Relaxed structures: In2GaAlO6

Hydrostatic pressure was applied to In2GaAlO6. The atoms and the lattice relaxed at each pressure.

In2GaAlO6 (R3), at 2 GPa, relaxed in PBEsol (VASP):
{"group": "R3", "cell": {"a": 5.162, "c": 13.99}, "sites": [["Al", "3a", 0, 0, 0.8469], ["Ga", "3a", 0, 0, 0.1498], ["In", "3a", 0, 0, 0.3615], ["In", "3a", 0, 0, 0.6348], ["O", "9b", 0.02, 0.7173, 0.7573], ["O", "9b", 0.0479, 0.3439, 0.9117]]}

In2GaAlO6 (R3), at 4 GPa, relaxed in PBEsol (VASP):
{"group": "R3", "cell": {"a": 5.148, "c": 13.931}, "sites": [["Al", "3a", 0, 0, 0.8469], ["Ga", "3a", 0, 0, 0.1497], ["In", "3a", 0, 0, 0.3617], ["In", "3a", 0, 0, 0.6345], ["O", "9b", 0.0202, 0.7175, 0.7572], ["O", "9b", 0.0482, 0.3437, 0.9118]]}

In2GaAlO6 (R3), at 6 GPa, relaxed in PBEsol (VASP):
{"group": "R3", "cell": {"a": 5.134, "c": 13.874}, "sites": [["Al", "3a", 0, 0, 0.153], ["Ga", "3a", 0, 0, 0.8504], ["In", "3a", 0, 0, 0.3657], ["In", "3a", 0, 0, 0.6382], ["O", "9b", 0.0103, 0.3818, 0.4214], ["O", "9b", 0.051, 0.6871, 0.9095]]}

In2GaAlO6 (R3), at 8 GPa, relaxed in PBEsol (VASP):
{"group": "R3", "cell": {"a": 5.121, "c": 13.818}, "sites": [["Al", "3a", 0, 0, 0.847], ["Ga", "3a", 0, 0, 0.1495], ["In", "3a", 0, 0, 0.362], ["In", "3a", 0, 0, 0.6341], ["O", "9b", 0.0207, 0.7179, 0.7571], ["O", "9b", 0.0487, 0.3434, 0.912]]}
